Relaxed structures: TiTaSi2

Hydrostatic pressure was applied to TiTaSi2. The atoms and the lattice relaxed at each pressure.

TiTaSi2 (Pm), unstable to distortion according to a learned potential, relaxed in PBE:
{"group": "Pm", "cell": {"a": 4.558, "b": 7.528, "c": 7.153, "beta": 90.0}, "sites": [["Si", "2c", 0.446, 0.2463, 0.4976], ["Si", "2c", 0.4461, 0.2473, 0.0025], ["Si", "2c", 0.9342, 0.2474, 0.2525], ["Si", "2c", 0.9432, 0.2464, 0.7474], ["Ta", "1a", 0.9558, 0, 0.0006], ["Ta", "1b", 0.4574, 0.5, 0.7495], ["Ta", "1b", 0.9573, 0.5, 0.0006], ["Ta", "1b", 0.958, 0.5, 0.4993], ["Ti", "1a", 0.4534, 0, 0.25], ["Ti", "1a", 0.4552, 0, 0.7501], ["Ti", "1a", 0.956, 0, 0.4995], ["Ti", "1b", 0.4559, 0.5, 0.2504]]}

TiTaSi2 (started in Pm), at 2.5 GPa, relaxed in r2SCAN:
{"group": "Pmm2", "cell": {"a": 4.483, "b": 7.482, "c": 7.088}, "sites": [["Si", "2g", 0, 0.2463, 0.5024], ["Si", "2g", 0, 0.2474, 0.9976], ["Si", "2h", 0.5, 0.2464, 0.2525], ["Si", "2h", 0.5, 0.2474, 0.7475], ["Ta", "1b", 0, 0.5, 0.2506], ["Ta", "1c", 0.5, 0, 0.9994], ["Ta", "1d", 0.5, 0.5, 0.5008], ["Ta", "1d", 0.5, 0.5, 0.9993], ["Ti", "1a", 0, 0, 0.2501], ["Ti", "1a", 0, 0, 0.7498], ["Ti", "1b", 0, 0.5, 0.7495], ["Ti", "1c", 0.5, 0, 0.5004]]}

TiTaSi2 (started in Pm), at 2.5 GPa, relaxed in PBE:
{"group": "Pmm2", "cell": {"a": 4.517, "b": 7.505, "c": 7.123}, "sites": [["Si", "2g", 0, 0.2462, 0.5026], ["Si", "2g", 0, 0.2472, 0.9973], ["Si", "2h", 0.5, 0.2463, 0.2527], ["Si", "2h", 0.5, 0.2472, 0.7473], ["Ta", "1b", 0, 0.5, 0.2506], ["Ta", "1c", 0.5, 0, 0.9995], ["Ta", "1d", 0.5, 0.5, 0.501], ["Ta", "1d", 0.5, 0.5, 0.9992], ["Ti", "1a", 0, 0, 0.2501], ["Ti", "1a", 0, 0, 0.7497], ["Ti", "1b", 0, 0.5, 0.7495], ["Ti", "1c", 0.5, 0, 0.5005]]}

TiTaSi2 (Pm), at 5 GPa, relaxed in r2SCAN:
{"group": "Pm", "cell": {"a": 4.446, "b": 7.466, "c": 7.056, "beta": 90.0}, "sites": [["Si", "2c", 0.0507, 0.2463, 0.2526], ["Si", "2c", 0.0509, 0.2472, 0.7474], ["Si", "2c", 0.551, 0.2473, 0.9975], ["Si", "2c", 0.5511, 0.2461, 0.5025], ["Ta", "1a", 0.0506, 0, 0.9995], ["Ta", "1b", 0.0506, 0.5, 0.999], ["Ta", "1b", 0.0506, 0.5, 0.5011], ["Ta", "1b", 0.5505, 0.5, 0.2506], ["Ti", "1a", 0.0506, 0, 0.5004], ["Ti", "1a", 0.5505, 0, 0.2503], ["Ti", "1a", 0.5506, 0, 0.7496], ["Ti", "1b", 0.5505, 0.5, 0.7495]]}

TiTaSi2 (Pm), at 5 GPa, relaxed in PBE:
{"group": "Pm", "cell": {"a": 4.481, "b": 7.484, "c": 7.091, "beta": 90.0}, "sites": [["Si", "2c", 0.0507, 0.2469, 0.7472], ["Si", "2c", 0.0509, 0.2462, 0.2529], ["Si", "2c", 0.5507, 0.2471, 0.9972], ["Si", "2c", 0.5507, 0.246, 0.5027], ["Ta", "1a", 0.0507, 0, 0.9995], ["Ta", "1b", 0.0508, 0.5, 0.9989], ["Ta", "1b", 0.0508, 0.5, 0.5012], ["Ta", "1b", 0.5508, 0.5, 0.2506], ["Ti", "1a", 0.0507, 0, 0.5004], ["Ti", "1a", 0.5506, 0, 0.7495], ["Ti", "1a", 0.5507, 0, 0.2503], ["Ti", "1b", 0.5508, 0.5, 0.7495]]}

TiTaSi2 (started in Pm), at 7.5 GPa, relaxed in r2SCAN:
{"group": "Pmm2", "cell": {"a": 4.414, "b": 7.451, "c": 7.025}, "sites": [["Si", "2g", 0, 0.246, 0.5026], ["Si", "2g", 0, 0.2472, 0.9974], ["Si", "2h", 0.5, 0.2462, 0.2528], ["Si", "2h", 0.5, 0.247, 0.7473], ["Ta", "1b", 0, 0.5, 0.2506], ["Ta", "1c", 0.5, 0, 0.9995], ["Ta", "1d", 0.5, 0.5, 0.5013], ["Ta", "1d", 0.5, 0.5, 0.9988], ["Ti", "1a", 0, 0, 0.2504], ["Ti", "1a", 0, 0, 0.7495], ["Ti", "1b", 0, 0.5, 0.7495], ["Ti", "1c", 0.5, 0, 0.5004]]}

TiTaSi2 (started in Pm), at 7.5 GPa, relaxed in PBE:
{"group": "Pmm2", "cell": {"a": 4.447, "b": 7.465, "c": 7.06}, "sites": [["Si", "2g", 0, 0.2458, 0.5028], ["Si", "2g", 0, 0.247, 0.9971], ["Si", "2h", 0.5, 0.2461, 0.253], ["Si", "2h", 0.5, 0.2467, 0.747], ["Ta", "1b", 0, 0.5, 0.2506], ["Ta", "1c", 0.5, 0, 0.9995], ["Ta", "1d", 0.5, 0.5, 0.5014], ["Ta", "1d", 0.5, 0.5, 0.9987], ["Ti", "1a", 0, 0, 0.2505], ["Ti", "1a", 0, 0, 0.7494], ["Ti", "1b", 0, 0.5, 0.7495], ["Ti", "1c", 0.5, 0, 0.5004]]}
